Relaxed structures: TaSe2

Sheets with different numbers of (0001) layers were taken from layered TaSe2, stacked as in the bulk. Each sheet stands free in vacuum, and its atoms and in-plane lattice relaxed.

TaSe2 (P63/mmc), relaxed in optB86b-vdW (VASP):
{"group": "P6_3/mmc", "cell": {"a": 3.448, "c": 12.715}, "sites": [["Se", "4f", "1/3", "2/3", 0.1177], ["Ta", "2b", 0, 0, 0.25]]}

TaSe2 (P63/mmc), relaxed in optB88-vdW (CP2K):
{"group": "P6_3/mmc", "cell": {"a": 3.483, "c": 13.018}, "sites": [["Se", "4f", "1/3", "2/3", 0.1209], ["Ta", "2b", 0, 0, 0.25]]}

A sheet of TaSe2 (P63/mmc), 1 layer, relaxed in PBE+D3(BJ) (our DFT code):
3
Lattice="3.4368 0 0 -1.7184 2.9763 0 0 0 16.3551" pbc="T T F"
Se 1.718 0.992 6.497
Ta 0 0 8.178
Se 1.718 0.992 9.858

A sheet of TaSe2 (P63/mmc), 1 layer, relaxed in optB86b-vdW (VASP):
3
Lattice="3.4482 0 0 -1.7241 2.9862 0 0 0 16.3551" pbc="T T F"
Se 1.724 0.995 6.497
Ta 0 0 8.178
Se 1.724 0.995 9.859

A sheet of TaSe2 (P63/mmc), 1 layer, relaxed in optB88-vdW (CP2K):
3
Lattice="3.4812 0 0 -1.7406 3.0148 0 0 0 16.3551" pbc="T T F"
Se 1.741 1.005 6.497
Ta 0 0 8.178
Se 1.741 1.005 9.858

A sheet of TaSe2 (P63/mmc), 2 layers, relaxed in PBE+D3(BJ) (our DFT code):
6
Lattice="3.4295 0 0 -1.7148 2.9701 0 0 0 22.5276" pbc="T T F"
Se 1.715 0.99 6.482
Ta 0 0 8.172
Se 1.715 0.99 9.843
Se 0 1.98 12.684
Ta 0 0 14.355
Se 0 1.98 16.046

A sheet of TaSe2 (P63/mmc), 2 layers, relaxed in optB86b-vdW (VASP):
6
Lattice="3.4472 0 0 -1.7236 2.9854 0 0 0 22.5276" pbc="T T F"
Se 1.724 0.995 6.406
Ta 0 0 8.095
Se 1.724 0.995 9.771
Se 0 1.99 12.757
Ta 0 0 14.433
Se 0 1.99 16.121

A sheet of TaSe2 (P63/mmc), 2 layers, relaxed in optB88-vdW (CP2K):
6
Lattice="3.4819 0 0 -1.741 3.0154 0 0 0 22.5276" pbc="T T F"
Se 1.741 1.005 6.324
Ta 0 0 8.01
Se 1.741 1.005 9.686
Se 0 2.01 12.842
Ta 0 0 14.518
Se 0 2.01 16.204

A sheet of TaSe2 (P63/mmc), 4 layers, relaxed in PBE+D3(BJ) (our DFT code):
12
Lattice="3.4265 0 0 -1.7132 2.9674 0 0 0 34.8727" pbc="T T F"
Se 1.713 0.989 6.453
Ta 0 0 8.147
Se 1.713 0.989 9.818
Se 0 1.978 12.661
Ta 0 0 14.34
Se 0 1.978 16.017
Se 1.713 0.989 18.855
Ta 0 0 20.532
Se 1.713 0.989 22.212
Se 0 1.978 25.054
Ta 0 0 26.725
Se 0 1.978 28.419

A sheet of TaSe2 (P63/mmc), 4 layers, relaxed in optB86b-vdW (VASP):
12
Lattice="3.4472 0 0 -1.7236 2.9854 0 0 0 34.8727" pbc="T T F"
Se 1.724 0.995 6.221
Ta 0 0 7.911
Se 1.724 0.995 9.587
Se 0 1.99 12.578
Ta 0 0 14.261
Se 0 1.99 15.942
Se 1.724 0.995 18.93
Ta 0 0 20.612
Se 1.724 0.995 22.295
Se 0 1.99 25.286
Ta 0 0 26.961
Se 0 1.99 28.652

A sheet of TaSe2 (P63/mmc), 4 layers, relaxed in optB88-vdW (CP2K):
12
Lattice="3.4826 0 0 -1.7413 3.016 0 0 0 34.8727" pbc="T T F"
Se 1.741 1.005 5.997
Ta 0 0 7.684
Se 1.741 1.005 9.359
Se 0 2.011 12.507
Ta 0 0 14.189
Se 0 2.011 15.868
Se 1.741 1.005 19.004
Ta 0 0 20.684
Se 1.741 1.005 22.365
Se 0 2.011 25.513
Ta 0 0 27.189
Se 0 2.011 28.875
